Relaxed structures: La2O3

In La2O3, every La atom was replaced by Ga or Lu. Each began in the structure of La2O3, and the atoms and the lattice relaxed within its symmetry.

La2O3 (R-3), relaxed in r2SCAN:
{"group": "R-3", "cell": {"a": 6.272, "c": 16.627}, "sites": [["La", "3a", 0, 0, 0], ["La", "3b", 0, 0, 0.5], ["La", "6c", 0, 0, 0.2083], ["O", "18f", 0.0191, 0.2979, 0.0986]]}

La2O3 (R-3), relaxed in PBEsol:
{"group": "R-3", "cell": {"a": 6.221, "c": 16.506}, "sites": [["La", "3a", 0, 0, 0], ["La", "3b", 0, 0, 0.5], ["La", "6c", 0, 0, 0.2076], ["O", "18f", 0.0195, 0.7227, 0.0991]]}

Ga2O3 (R-3), relaxed in r2SCAN:
{"group": "R-3", "cell": {"a": 5.024, "c": 13.85}, "sites": [["Ga", "3a", 0, 0, 0], ["Ga", "3b", 0, 0, 0.5], ["Ga", "6c", 0, 0, 0.2005], ["O", "18f", 0.0145, 0.7012, 0.0913]]}

Lu2O3 (R-3), relaxed in r2SCAN:
{"group": "R-3", "cell": {"a": 5.686, "c": 15.436}, "sites": [["Lu", "3a", 0, 0, 0], ["Lu", "3b", 0, 0, 0.5], ["Lu", "6c", 0, 0, 0.202], ["O", "18f", 0.0183, 0.3038, 0.0954]]}

Lu2O3 (R-3), relaxed in PBEsol:
{"group": "R-3", "cell": {"a": 5.662, "c": 15.393}, "sites": [["Lu", "3a", 0, 0, 0], ["Lu", "3b", 0, 0, 0.5], ["Lu", "6c", 0, 0, 0.2017], ["O", "18f", 0.0186, 0.3035, 0.0955]]}
